Relaxed structures: Li

Hydrostatic pressure was applied to Li. The atoms and the lattice relaxed at each pressure.

Li (Im-3m), at 1 GPa, relaxed in PBEsol (VASP):
{"group": "Im-3m", "cell": {"a": 3.352}, "sites": [["Li", "2a", 0, 0, 0]]}

Li (Im-3m), at 1 GPa, relaxed in PBE (Quantum ESPRESSO):
{"group": "Im-3m", "cell": {"a": 3.361}, "sites": [["Li", "2a", 0, 0, 0]]}

Li (Im-3m), at 1 GPa, relaxed in r2SCAN (GPAW):
{"group": "Im-3m", "cell": {"a": 3.407}, "sites": [["Li", "2a", 0, 0, 0]]}

Li (Im-3m), at 2 GPa, relaxed in PBEsol (VASP):
{"group": "Im-3m", "cell": {"a": 3.291}, "sites": [["Li", "2a", 0, 0, 0]]}

Li (Im-3m), at 2 GPa, relaxed in r2SCAN (GPAW):
{"group": "Im-3m", "cell": {"a": 3.344}, "sites": [["Li", "2a", 0, 0, 0]]}

Li (Im-3m), at 3 GPa, relaxed in PBEsol (VASP):
{"group": "Im-3m", "cell": {"a": 3.24}, "sites": [["Li", "2a", 0, 0, 0]]}

Li (Im-3m), at 3 GPa, relaxed in PBE (Quantum ESPRESSO):
{"group": "Im-3m", "cell": {"a": 3.252}, "sites": [["Li", "2a", 0, 0, 0]]}

Li (Im-3m), at 3 GPa, relaxed in r2SCAN (GPAW):
{"group": "Im-3m", "cell": {"a": 3.291}, "sites": [["Li", "2a", 0, 0, 0]]}
